Relaxed structures: Pt3TeS3Se2

One point defect at a time was put into Pt3TeS3Se2: Se-on-S antisite (site 1 of 3); Se-on-S antisite (site 2 of 3); Se vacancy (site 2 of 2). The perfect cell has 27 atoms. Its lattice was held, and the atoms relaxed.

Pt3TeS3Se2 (Cm), relaxed in PBE+D3(BJ) (VASP):
{"group": "Cm", "cell": {"a": 11.627, "b": 3.73, "c": 8.005, "beta": 92.86}, "sites": [["Pt", "2a", 0.003, 0, 0.0113], ["Pt", "2a", 0.1649, 0.5, 0.3392], ["Pt", "2a", 0.3262, 0, 0.6561], ["S", "2a", 0.1315, 0, 0.525], ["S", "2a", 0.3537, 0.5, 0.4692], ["S", "2a", 0.4749, 0, 0.2043], ["Se", "2a", 0.204, 0, 0.1404], ["Se", "2a", 0.303, 0.5, 0.8655], ["Te", "2a", 0.0388, 0.5, 0.7891]]}

A neutral Se-on-S antisite (site 1 of 3) in Pt3TeS3Se2 (Cm), 27-atom cell, relaxed in PBE+D3(BJ) (VASP):
27
Lattice="1.0864 0 -7.9308 5.7917 -5.5949 0.5011 -5.7917 -5.5949 -0.5011" pbc="T T T"
Se -2.569 -5.595 -7.166
Se 3.221 -7.47 -6.658
Se 3.221 -3.719 -6.658
Te 0.39 -9.338 -6.277
Te 0.413 -5.595 -6.313
Te 0.39 -1.852 -6.277
Pt -3.078 -7.455 -5.525
Pt -3.078 -3.735 -5.525
Pt 2.724 -5.595 -5.032
S -0.967 -7.461 -4.303
S -0.967 -3.729 -4.303
S -3.628 -5.595 -4.079
S 4.837 -5.595 -3.793
S 2.202 -7.459 -3.574
S 2.202 -3.731 -3.574
Pt -1.542 -9.324 -2.853
Pt -1.563 -5.595 -2.881
Pt -1.542 -1.866 -2.853
Se 0.634 -5.595 -1.658
S 0.512 -9.336 -1.59
S 0.512 -1.854 -1.59
Se -2.2 -7.452 -1.318
Se -2.2 -3.737 -1.318
Se 3.588 -5.595 -0.813
Pt -0.017 -7.489 -0.079
Pt -0.017 -3.701 -0.079
Pt 5.767 -5.595 0.419

A neutral Se-on-S antisite (site 2 of 3) in Pt3TeS3Se2 (Cm), 27-atom cell, relaxed in PBE+D3(BJ) (VASP):
27
Lattice="1.0864 0 -7.9308 5.7917 -5.5949 0.5011 -5.7917 -5.5949 -0.5011" pbc="T T T"
Se -2.577 -5.595 -7.147
Se 3.242 -7.442 -6.692
Se 3.242 -3.747 -6.692
Te 0.407 -9.313 -6.307
Te 0.41 -5.595 -6.298
Te 0.407 -1.877 -6.307
Pt -3.073 -7.491 -5.54
Pt -3.073 -3.699 -5.54
Pt 2.734 -5.595 -5.04
S -0.967 -7.451 -4.296
S -0.967 -3.739 -4.296
Se -3.723 -5.595 -4.003
S 4.842 -5.595 -3.799
S 2.207 -7.446 -3.581
S 2.207 -3.744 -3.581
Pt -1.538 -9.326 -2.858
Pt -1.538 -1.864 -2.858
Pt -1.524 -5.595 -2.83
S 0.516 -9.327 -1.596
S 0.553 -5.595 -1.594
S 0.516 -1.863 -1.596
Se -2.198 -7.464 -1.31
Se -2.198 -3.726 -1.31
Se 3.585 -5.595 -0.819
Pt -0.009 -7.454 -0.098
Pt -0.009 -3.736 -0.098
Pt 5.771 -5.595 0.413

A neutral Se vacancy (site 2 of 2) in Pt3TeS3Se2 (Cm), 27-atom cell, relaxed in PBE+D3(BJ) (VASP):
26
Lattice="1.0864 0 -7.9308 5.7917 -5.5949 0.5011 -5.7917 -5.5949 -0.5011" pbc="T T T"
Se -2.533 -5.595 -7.142
Se 3.205 -7.432 -6.658
Se 3.205 -3.758 -6.658
Te 0.412 -9.361 -6.343
Te 0.341 -5.595 -6.252
Te 0.412 -1.829 -6.343
Pt -3.061 -7.463 -5.532
Pt -3.061 -3.727 -5.532
Pt 2.697 -5.595 -4.994
S -0.931 -7.412 -4.34
S -0.931 -3.778 -4.34
S -3.579 -5.595 -4.082
S 4.793 -5.595 -3.727
S 2.229 -7.459 -3.535
S 2.229 -3.731 -3.535
Pt -1.529 -5.595 -2.865
Pt -1.506 -9.368 -2.838
Pt -1.506 -1.822 -2.838
S 0.478 -9.354 -1.593
S 0.515 -5.595 -1.572
S 0.478 -1.836 -1.593
Se -2.197 -7.489 -1.34
Se -2.197 -3.701 -1.34
Pt -0.036 -7.459 -0.089
Pt -0.036 -3.73 -0.089
Pt 5.773 -5.595 0.317
